Relaxed structures: MnAl

In MnAl, one Mn atom in 16 was replaced by Li, Ge or As. All runs used one cell of 32 atoms, in which the atoms and the lattice relaxed.

Li substituting for Mn in MnAl (Pm-3m), 1 in 16, spin-polarized, relaxed in PBEsol:
{"group": "Fm-3m", "cell": {"a": 11.68}, "sites": [["Al", "32f", 0.1263, 0.1263, 0.1263], ["Al", "32f", 0.1264, 0.1264, 0.3736], ["Li", "4a", 0, 0, 0], ["Mn", "4b", 0, 0, 0.5], ["Mn", "8c", 0.25, 0.25, 0.25], ["Mn", "24d", 0, 0.25, 0.25], ["Mn", "24e", 0, 0, 0.2535]]}

Li substituting for Mn in MnAl (Pm-3m), 1 in 16, spin-polarized, relaxed in r2SCAN (doubtful):
{"group": "Fm-3m", "cell": {"a": 12.123}, "sites": [["Al", "32f", 0.1248, 0.1248, 0.3752], ["Al", "32f", 0.1253, 0.1253, 0.1253], ["Li", "4a", 0, 0, 0], ["Mn", "4b", 0, 0, 0.5], ["Mn", "8c", 0.25, 0.25, 0.25], ["Mn", "24d", 0, 0.25, 0.25], ["Mn", "24e", 0, 0, 0.2512]]}

Li substituting for Mn in MnAl (Pm-3m), 1 in 16, spin-polarized, relaxed in HSE06 (doubtful):
{"group": "Fm-3m", "cell": {"a": 12.398}, "sites": [["Al", "32f", 0.125, 0.125, 0.125], ["Al", "32f", 0.1258, 0.1258, 0.3742], ["Li", "4a", 0, 0, 0], ["Mn", "4b", 0, 0, 0.5], ["Mn", "8c", 0.25, 0.25, 0.25], ["Mn", "24d", 0, 0.25, 0.25], ["Mn", "24e", 0, 0, 0.2491]]}

Ge substituting for Mn in MnAl (Pm-3m), 1 in 16, spin-polarized, relaxed in PBEsol:
{"group": "Fm-3m", "cell": {"a": 11.706}, "sites": [["Al", "32f", 0.1262, 0.1262, 0.3738], ["Al", "32f", 0.1296, 0.1296, 0.1296], ["Ge", "4a", 0, 0, 0], ["Mn", "4b", 0, 0, 0.5], ["Mn", "8c", 0.25, 0.25, 0.25], ["Mn", "24d", 0, 0.25, 0.25], ["Mn", "24e", 0, 0, 0.2515]]}

Ge substituting for Mn in MnAl (Pm-3m), 1 in 16, spin-polarized, relaxed in r2SCAN (doubtful):
{"group": "Fm-3m", "cell": {"a": 12.143}, "sites": [["Al", "32f", 0.1248, 0.1248, 0.3752], ["Al", "32f", 0.1279, 0.1279, 0.1279], ["Ge", "4a", 0, 0, 0], ["Mn", "4b", 0, 0, 0.5], ["Mn", "8c", 0.25, 0.25, 0.25], ["Mn", "24d", 0, 0.25, 0.25], ["Mn", "24e", 0, 0, 0.2512]]}

Ge substituting for Mn in MnAl (Pm-3m), 1 in 16, spin-polarized, relaxed in HSE06 (doubtful):
{"group": "Fm-3m", "cell": {"a": 12.439}, "sites": [["Al", "32f", 0.1262, 0.1262, 0.3738], ["Al", "32f", 0.1275, 0.1275, 0.1275], ["Ge", "4a", 0, 0, 0], ["Mn", "4b", 0, 0, 0.5], ["Mn", "8c", 0.25, 0.25, 0.25], ["Mn", "24d", 0, 0.25, 0.25], ["Mn", "24e", 0, 0, 0.2493]]}

As substituting for Mn in MnAl (Pm-3m), 1 in 16, spin-polarized, relaxed in PBEsol:
{"group": "R3m", "cell": {"a": 8.271, "c": 20.424}, "sites": [["Al", "3a", 0, 0, 0.1162], ["Al", "3a", 0, 0, 0.3685], ["Al", "3a", 0, 0, 0.6191], ["Al", "3a", 0, 0, 0.8582], ["Al", "9b", 0.1692, 0.3385, 0.7106], ["Al", "9b", 0.1716, 0.3432, 0.4626], ["Al", "9b", 0.1724, 0.3447, 0.2139], ["Al", "9b", 0.1788, 0.3576, 0.9601], ["As", "3a", 0, 0, 0.9795], ["Mn", "3a", 0, 0, 0.2395], ["Mn", "3a", 0, 0, 0.4949], ["Mn", "3a", 0, 0, 0.7398], ["Mn", "9b", 0.1712, 0.3424, 0.3383], ["Mn", "9b", 0.1747, 0.3493, 0.8349], ["Mn", "9b", 0.1754, 0.3507, 0.5862], ["Mn", "9b", 0.1767, 0.3533, 0.0896]]}

As substituting for Mn in MnAl (Pm-3m), 1 in 16, spin-polarized, relaxed in r2SCAN (doubtful):
{"group": "R3m", "cell": {"a": 8.577, "c": 21.174}, "sites": [["Al", "3a", 0, 0, 0.1181], ["Al", "3a", 0, 0, 0.371], ["Al", "3a", 0, 0, 0.6201], ["Al", "3a", 0, 0, 0.861], ["Al", "9b", 0.1688, 0.3377, 0.7116], ["Al", "9b", 0.1701, 0.3402, 0.4608], ["Al", "9b", 0.1706, 0.3412, 0.2112], ["Al", "9b", 0.177, 0.354, 0.9603], ["As", "3a", 0, 0, 0.9857], ["Mn", "3a", 0, 0, 0.243], ["Mn", "3a", 0, 0, 0.4957], ["Mn", "3a", 0, 0, 0.7418], ["Mn", "9b", 0.1702, 0.3404, 0.3363], ["Mn", "9b", 0.1723, 0.3445, 0.8347], ["Mn", "9b", 0.1737, 0.3474, 0.5864], ["Mn", "9b", 0.1743, 0.3486, 0.0879]]}

As substituting for Mn in MnAl (Pm-3m), 1 in 16, spin-polarized, relaxed in HSE06 (doubtful):
{"group": "R3m", "cell": {"a": 8.793, "c": 21.75}, "sites": [["Al", "3a", 0, 0, 0.1143], ["Al", "3a", 0, 0, 0.3668], ["Al", "3a", 0, 0, 0.6181], ["Al", "3a", 0, 0, 0.8593], ["Al", "9b", 0.1707, 0.3415, 0.7123], ["Al", "9b", 0.1711, 0.3423, 0.2127], ["Al", "9b", 0.1738, 0.3476, 0.4617], ["Al", "9b", 0.1781, 0.3563, 0.9616], ["As", "3a", 0, 0, 0.9821], ["Mn", "3a", 0, 0, 0.241], ["Mn", "3a", 0, 0, 0.4944], ["Mn", "3a", 0, 0, 0.7395], ["Mn", "9b", 0.1723, 0.3445, 0.3367], ["Mn", "9b", 0.1741, 0.3482, 0.8355], ["Mn", "9b", 0.1742, 0.3483, 0.0877], ["Mn", "9b", 0.1757, 0.3514, 0.5881]]}
